Computed properties of ScAlB10N12 (Imm2)

ScAlB10N12 was derived from AlB5N6 (P-62m; itself made from BN by substitution) by replacing 50% of the Al by Sc in an ordered pattern.

We optimised the atoms and lattice with plane-wave PBE+D3(BJ) in VASP, keeping the symmetry. We then ran r2SCAN (VASP) on the result. For comparison we relaxed it with the machine-learned potential PET-OMAD-S+D3(BJ).

Computing times, on virtual CPUs of a shared server
Method | k-points | One run
PBE+D3(BJ) (VASP) | 5×5×5 | 3.3 min on 2 CPUs
r2SCAN (VASP) | 5×5×5 | 4.3 min on 6 CPUs
PET-OMAD-S+D3(BJ) | n/a | under 1 s on 1 CPU
One run is the wall time to compute the 24-atom cell from scratch, at fixed geometry with those k-points, plus any analysis of its bands, orbitals and charges, which differs between methods.

A machine-learned potential finds that this structure, once disturbed, distorts and gains at least 92 meV per atom.

data_ScAlB10N12
_symmetry_space_group_name_H-M 'Imm2'
_symmetry_Int_Tables_number 44
_cell_length_a 7.944
_cell_length_b 12.537
_cell_length_c 4.571
_cell_angle_alpha 90
_cell_angle_beta 90
_cell_angle_gamma 90
loop_
_atom_site_label
_atom_site_fract_x
_atom_site_fract_y
_atom_site_fract_z
B1 0.3383 0 0.0023
B2 0.1715 0 0.4981
B3 0 0.2494 0.6658
B4 0.167 0.2501 0.1668
N1 0 0 0.5796
N2 0.5 0 0.1196
N3 0.334 0.2512 0.3337
N4 0.3097 0 0.6973
N5 0.2089 0 0.2024
N6 0 0.2494 0.3318
Sc1 0 0 0.0019
Al1 0 0.5 0.0013

Property | PBE+D3(BJ) | PET-OMAD-S+D3(BJ) | r2SCAN
Band gap (eV) | 2.96 | n/a | 3.39
Formation energy (eV/atom) | −1.029 | −1.105 | n/a
Volume per atom (Å³) | 9.48 | 9.18 | n/a
Harmonic-mean electron mass (m_e) | 0.702 | n/a | n/a

In PBE+D3(BJ) the gap is direct in this ordered cell; the valence edge is mainly N p and Sc d; the conduction edge is mainly B p and Sc d. The tight-binding model GFN1-xTB has no result, as it failed a test of convergence.

At 0 K, PET-OMAD-S+D3(BJ) finds it unstable, with imaginary vibration at the zone centre (down to 308i cm⁻¹).